Relaxed structures: Ga2AlAs3

Biaxial strain was applied to Ga2AlAs3 in the (10-10) plane. Positive strain is tensile. Indices refer to the conventional cell of the ordered crystal (P3m1). On the cubic axes of the simpler crystal in which Al and Ga aren't told apart, (10-10) is of the type {211}. The atoms and the rest of the lattice relaxed, so that the only stress is the imposed one.

Ga2AlAs3 (P3m1), -0.8% biaxial strain in the (10-10) plane, relaxed in PBE (GPAW):
{"group": "Cm", "cell": {"a": 7.086, "b": 4.039, "c": 9.888, "beta": 90.22}, "sites": [["Al", "2a", 0.3338, 0, 0.3342], ["As", "2a", 0.1661, 0.5, 0.4148], ["As", "2a", 0.333, 0, 0.0843], ["As", "2a", 0.4995, 0.5, 0.7497], ["Ga", "2a", 0.0005, 0, 0.0005], ["Ga", "2a", 0.1671, 0.5, 0.6665]]}

Ga2AlAs3 (P3m1), -1.6% biaxial strain in the (10-10) plane, relaxed in PBE (GPAW):
{"group": "Cm", "cell": {"a": 7.122, "b": 4.006, "c": 9.808, "beta": 90.45}, "sites": [["Al", "2a", 0.3342, 0, 0.3346], ["As", "2a", 0.1656, 0.5, 0.4144], ["As", "2a", 0.3325, 0, 0.084], ["As", "2a", 0.499, 0.5, 0.7494], ["Ga", "2a", 0.0011, 0, 0.0009], ["Ga", "2a", 0.1675, 0.5, 0.6668]]}

Ga2AlAs3 (P3m1), -2.4% biaxial strain in the (10-10) plane, relaxed in PBE (GPAW):
{"group": "Cm", "cell": {"a": 7.159, "b": 3.974, "c": 9.728, "beta": 90.68}, "sites": [["Al", "2a", 0.3348, 0, 0.335], ["As", "2a", 0.165, 0.5, 0.4139], ["As", "2a", 0.3321, 0, 0.0837], ["As", "2a", 0.4985, 0.5, 0.749], ["Ga", "2a", 0.0016, 0, 0.0013], ["Ga", "2a", 0.168, 0.5, 0.6671]]}

Ga2AlAs3 (P3m1), -2.4% biaxial strain in the (10-10) plane, other dimensions held, relaxed in PBE (GPAW):
{"group": "Cm", "cell": {"a": 7.052, "b": 3.974, "c": 9.728, "beta": 90.0}, "sites": [["Al", "2a", 0.3344, 0, 0.6654], ["As", "2a", 0.1653, 0.5, 0.5856], ["As", "2a", 0.3322, 0, 0.9159], ["As", "2a", 0.4989, 0.5, 0.2506], ["Ga", "2a", 0.0012, 0, 0.9991], ["Ga", "2a", 0.1679, 0.5, 0.3332]]}
